Relaxed structures: PtPb4

In PtPb4, every Pb atom was replaced by Al, Cd or Sb. Each began in the structure of PtPb4, and the atoms and the lattice relaxed within its symmetry.

PtPb4 (Ccce), relaxed in LDA (Quantum ESPRESSO):
{"group": "Ccce", "origin": 2, "cell": {"a": 6.607, "b": 11.915, "c": 6.603}, "sites": [["Pb", "16i", 0.1679, 0.1263, 0.5777], ["Pt", "4a", 0, 0.25, 0.25]]}

PtAl4 (Ccce), unstable to distortion according to a learned potential, relaxed in LDA (Quantum ESPRESSO):
{"group": "Ccce", "origin": 2, "cell": {"a": 5.52, "b": 11.428, "c": 5.409}, "sites": [["Al", "16i", 0.1881, 0.1127, 0.5575], ["Pt", "4a", 0, 0.25, 0.25]]}

PtSb4 (Ccce), unstable to distortion according to a learned potential, relaxed in LDA (Quantum ESPRESSO):
{"group": "Ccce", "origin": 2, "cell": {"a": 6.297, "b": 12.017, "c": 6.392}, "sites": [["Pt", "4a", 0, 0.25, 0.25], ["Sb", "16i", 0.1705, 0.1228, 0.5844]]}

PtSb4 (Ccce), held on the lattice of PtPb4, relaxed in LDA (Quantum ESPRESSO):
{"group": "Ccce", "origin": 2, "cell": {"a": 6.609, "b": 11.916, "c": 6.602}, "sites": [["Pt", "4a", 0, 0.25, 0.25], ["Sb", "16i", 0.1702, 0.1259, 0.5855]]}

PtSb4 (Ccce), held on the lattice of PtPb4, relaxed in PBEsol (VASP):
{"group": "Ccce", "origin": 2, "cell": {"a": 6.682, "b": 12.036, "c": 6.679}, "sites": [["Pt", "4a", 0, 0.25, 0.25], ["Sb", "16i", 0.17, 0.127, 0.5845]]}
